Relaxed structures: WSeTe

In WSeTe, one W atom in 8 (next to 1 Se and 5 Te) was replaced by V, Nb or In. All runs used one cell of 24 atoms, in which the atoms and the lattice relaxed.

WSeTe (Cm), relaxed in PBE+D3(BJ):
{"group": "Cm", "cell": {"a": 27.348, "b": 3.388, "c": 5.86, "beta": 102.16}, "sites": [["Se", "2a", 0.0664, 0, 0.735], ["Se", "2a", 0.1889, 0.5, 0.3551], ["Se", "2a", 0.1904, 0, 0.8571], ["Se", "2a", 0.3097, 0, 0.6433], ["Te", "2a", 0.0584, 0.5, 0.2265], ["Te", "2a", 0.3024, 0.5, 0.1366], ["Te", "2a", 0.4406, 0.5, 0.2746], ["Te", "2a", 0.4431, 0, 0.7718], ["W", "2a", 0.1284, 0.5, 0.9574], ["W", "2a", 0.1284, 0, 0.4672], ["W", "2a", 0.3713, 0.5, 0.5446], ["W", "2a", 0.3718, 0, 0.0307]]}

V substituting for W (next to 1 Se and 5 Te) in WSeTe (Cm), 1 in 8, relaxed in PBE+D3(BJ):
24
Lattice="-1.2223 -3.3923 5.7368 -1.223 3.3936 5.7374 -12.4095 1.6974 -5.5416" pbc="T T T"
Se -11.075 1.698 -3.301
W -9.858 1.697 -1.069
Te -11.898 0 -0.475
Te -11.9 3.394 -0.478
Se -5.157 1.696 -0.09
Se -8.486 0.003 0.253
W -3.751 -0.026 1.135
W -10.481 0.002 1.853
W -10.482 3.394 1.852
Se -12.298 1.697 2.437
Te -5.922 -0.023 2.785
Te -5.923 3.419 2.786
Se -9.06 -1.696 3.124
Se -9.057 1.699 3.123
Te -2.435 -0.02 3.522
V -4.392 -1.695 4.192
W -4.403 1.697 4.228
W -11.079 1.698 4.669
Se -6.459 1.697 5.673
Se -9.71 0 5.99
Te -2.926 -1.696 6.4
Te -2.875 1.697 6.451
W -4.974 0.026 6.872
Te -3.658 0.023 9.259

Nb substituting for W (next to 1 Se and 5 Te) in WSeTe (Cm), 1 in 8, relaxed in PBE+D3(BJ):
24
Lattice="-1.216 -3.4027 5.7626 -1.2159 3.4023 5.7624 -12.4404 1.7013 -5.5879" pbc="T T T"
Se -11.099 1.701 -3.32
W -9.882 1.703 -1.086
Te -11.917 0.001 -0.482
Te -11.92 3.402 -0.478
Se -5.235 1.701 -0.065
Se -8.517 0 0.237
W -3.758 0.038 1.165
W -10.503 0.001 1.853
W -10.501 3.402 1.853
Se -12.316 1.702 2.442
Te -5.979 0.018 2.748
Te -5.978 3.383 2.749
Se -9.081 -1.7 3.123
Se -9.082 1.7 3.125
Te -2.36 0.018 3.512
Nb -4.392 -1.701 4.188
W -4.385 1.7 4.178
W -11.099 1.7 4.677
Se -6.384 1.701 5.714
Se -9.732 0 6.001
Te -2.862 -1.701 6.46
Te -2.93 1.701 6.452
W -4.974 -0.039 6.926
Te -3.578 -0.019 9.274
